Crystal record: ZrPdPb (F-43m)

This crystal was derived from TiPdPb (F-43m) by replacing Ti by Zr.

The geometry is from HSE06 (our DFT code, 420 eV cutoff) under symmetry constraints. Single-point runs followed with RPA@r2SCAN (VASP). Values from r2SCAN (our DFT code) and the machine-learned potential MACE-MPA-0 follow a separate relaxation.

Computing times, on virtual CPUs of a shared AMD EPYC server
Method | k-points | One run
HSE06 (our DFT code) | 9×9×9 | 40 s on 4 CPUs
r2SCAN (our DFT code) | 9×9×9 | 28 s on 1 CPU
GLLB-SC (GPAW) | 9×9×9 | not given
TASK (GPAW) | 9×9×9 | not given
SOGGA11-X (VASP) | 4×4×4 | not given
G0W0@LDA (ABINIT) | 4×4×4 | not given
QSGW (VASP) | 4×4×4 | not given
RPA@r2SCAN (VASP) | n/a | not given
MACE-MPA-0 | n/a | under 1 s on 1 CPU
One run is the wall time to compute the 3-atom cell from scratch, at fixed geometry with those k-points, plus any analysis of its bands, orbitals and charges, which differs between methods. Semilocal runs correct the energies, forces and stresses of SOGGA11-X (VASP) for a coarse k-mesh, and a single run's time leaves them out. The RPA's time for a cell covers about twenty starts of its program, on the primitive cell and several k-meshes, which count as one run.

Spin-orbit coupling is left out of the properties listed below, though the crystal holds Pb. The RPA's numerical error is about 5 meV per atom in a crystal with a clear gap and 15 in one without, or at times three times that, so it doesn't resolve smaller differences.

Property | HSE06 | r2SCAN | RPA@r2SCAN | MACE-MPA-0
Band gap (eV) | 0.52 | 0.44 | n/a | n/a
Formation energy (eV/atom) | −0.730 | −0.650 | −0.624 | −0.484
Volume per atom (Å³) | 22.01 | 22.24 | n/a | 22.70
Bulk modulus (GPa) | 122 | 119 | n/a | 102
Harmonic-mean electron mass (m_e) | n/a | 0.534 | n/a | n/a
Harmonic-mean hole mass (m_e) | n/a | 0.46 | n/a | n/a
Shear modulus (GPa) | 56 | 53 | n/a | 39
Debye temperature from elasticity (K) | 277 | 270 | n/a | 235

In HSE06 the gap is indirect. QSGW tends to overestimate gaps. The self-consistent QSGW in the program VASP gives a band gap of 0.60 eV. SOGGA11-X typically makes a semiconductor's gap 1.6 eV too wide. The hybrid SOGGA11-X in the program VASP disagrees on the band gap, giving 1.61 eV. The force field EAM disagrees on the volume per atom, giving 25.89 Å³.

At 0 K, PBEsol in the program VASP finds no imaginary vibration at the zone centre.

Cubic, F-43m (No. 216), with a = 6.416 Å
Zr 4a (0, 0, 0)
Pd 4c (1/4, 1/4, 1/4)
Pb 4b (0, 0, 1/2)